SrHf5 (P2/m)

The starting structure is that of ThZr2 (P-3m1), with Th replaced by equal parts of Sr and Hf and Zr replaced by Hf in one ordered arrangement.

How was it computed?
VASP relaxed the cell in r2SCAN, with PBE PAW potentials (Sr_sv, Hf_pv), a 450 eV cutoff, Gaussian smearing of 0.1 eV. A copy was also relaxed with PBEsol (VASP) and the machine-learned potential PET-OMAD-S.

Computing times, on virtual CPUs of a shared AMD EPYC server
Method | k-points | One run
r2SCAN (VASP) | 6×11×5 | not given
r2SCAN (GPAW) | 6×11×5 | 3.3 min on 8 CPUs
PBEsol (VASP) | 6×11×5 | not given
rSCAN (VASP) | 6×11×5 | not given
PET-OMAD-S | n/a | under 1 s on 1 CPU
One run is the wall time to compute the 6-atom cell from scratch, at fixed geometry with those k-points, plus any analysis of its bands, orbitals and charges, which differs between methods.

The density of states is a broadened average over interpolated bands, and can be 20% or more from the value at the Fermi level itself. The k-mesh alone can make changes of about 3% in the density of states, so its trend here is hardly resolved.

What does the calculation predict?
Property | Method and value
Formation energy (eV/atom) | r2SCAN gives 0.397, PBEsol gives 0.354, PET-OMAD-S gives 0.314
Volume per atom (Å³) | r2SCAN gives 25.20, PBEsol gives 24.04, PET-OMAD-S gives 23.91
Bulk modulus (GPa) | PET-OMAD-S gives 64
Density of states at E_F (states/eV per atom) | r2SCAN gives 1.15, PBEsol gives 1.23

It has no band gap in r2SCAN, and the states at the Fermi level are mainly Hf d.

What is known of its stability?
At 0 K, PET-OMAD-S finds no imaginary vibration in a supercell of 48 atoms. In r2SCAN it is unstable against its elements.

Where are the atoms?
The crystal is monoclinic (P2/m). Its primitive cell in JSON:
{"lattice_angstrom": [[0.0, -0.5966, 6.0928], [3.1796, 0.0, 0.0], [0.0, 7.8115, -0.0752]], "species": ["Sr", "Hf", "Hf", "Hf", "Hf", "Hf"], "fractional": [[0.5, 0.5, 0.0], [0.1273, 0.5, 0.6722], [0.2953, 0.0, 0.3683], [0.0, 0.0, 0.0], [0.7047, 0.0, 0.6317], [0.8727, 0.5, 0.3278]]}